Relaxed structures: TaMo4

In TaMo4, every Mo atom was replaced by Nb or W. Each began in the structure of TaMo4, and the atoms and the lattice relaxed within its symmetry.

TaMo4 (R-3m), relaxed in OFR2 (VASP):
{"group": "R-3m", "cell": {"a": 4.476, "c": 13.692}, "sites": [["Mo", "6c", 0, 0, 0.2022], ["Mo", "6c", 0, 0, 0.4015], ["Ta", "3a", 0, 0, 0]]}

TaNb4 (R-3m), relaxed in PBEsol (our DFT code):
{"group": "R-3m", "cell": {"a": 4.636, "c": 14.142}, "sites": [["Nb", "6c", 0, 0, 0.2026], ["Nb", "6c", 0, 0, 0.4013], ["Ta", "3a", 0, 0, 0]]}

TaNb4 (R-3m), relaxed in OFR2 (VASP):
{"group": "R-3m", "cell": {"a": 4.646, "c": 14.196}, "sites": [["Nb", "6c", 0, 0, 0.2026], ["Nb", "6c", 0, 0, 0.4012], ["Ta", "3a", 0, 0, 0]]}

TaNb4 (R-3m), relaxed in HSE06 (our DFT code):
{"group": "R-3m", "cell": {"a": 4.674, "c": 14.191}, "sites": [["Nb", "6c", 0, 0, 0.2038], ["Nb", "6c", 0, 0, 0.402], ["Ta", "3a", 0, 0, 0]]}

TaW4 (R-3m), relaxed in r2SCAN (our DFT code):
{"group": "R-3m", "cell": {"a": 4.512, "c": 13.825}, "sites": [["Ta", "3a", 0, 0, 0], ["W", "6c", 0, 0, 0.2019], ["W", "6c", 0, 0, 0.4012]]}

TaW4 (R-3m), relaxed in OFR2 (VASP):
{"group": "R-3m", "cell": {"a": 4.497, "c": 13.777}, "sites": [["Ta", "3a", 0, 0, 0], ["W", "6c", 0, 0, 0.2017], ["W", "6c", 0, 0, 0.4011]]}

TaW4 (R-3m), relaxed in HSE06 (our DFT code):
{"group": "R-3m", "cell": {"a": 4.503, "c": 13.803}, "sites": [["Ta", "3a", 0, 0, 0], ["W", "6c", 0, 0, 0.2021], ["W", "6c", 0, 0, 0.4013]]}

TaNb4 (R-3m), held on the lattice of TaMo4, relaxed in r2SCAN (our DFT code):
{"group": "R-3m", "cell": {"a": 4.493, "c": 13.751}, "sites": [["Nb", "6c", 0, 0, 0.2032], ["Nb", "6c", 0, 0, 0.4018], ["Ta", "3a", 0, 0, 0]]}

TaNb4 (R-3m), held on the lattice of TaMo4, relaxed in PBEsol (our DFT code):
{"group": "R-3m", "cell": {"a": 4.465, "c": 13.655}, "sites": [["Nb", "6c", 0, 0, 0.2027], ["Nb", "6c", 0, 0, 0.4016], ["Ta", "3a", 0, 0, 0]]}

TaNb4 (R-3m), held on the lattice of TaMo4, relaxed in OFR2 (VASP):
{"group": "R-3m", "cell": {"a": 4.476, "c": 13.691}, "sites": [["Nb", "6c", 0, 0, 0.2029], ["Nb", "6c", 0, 0, 0.4017], ["Ta", "3a", 0, 0, 0]]}

TaNb4 (R-3m), held on the lattice of TaMo4, relaxed in HSE06 (our DFT code):
{"group": "R-3m", "cell": {"a": 4.478, "c": 13.689}, "sites": [["Nb", "6c", 0, 0, 0.2038], ["Nb", "6c", 0, 0, 0.4025], ["Ta", "3a", 0, 0, 0]]}
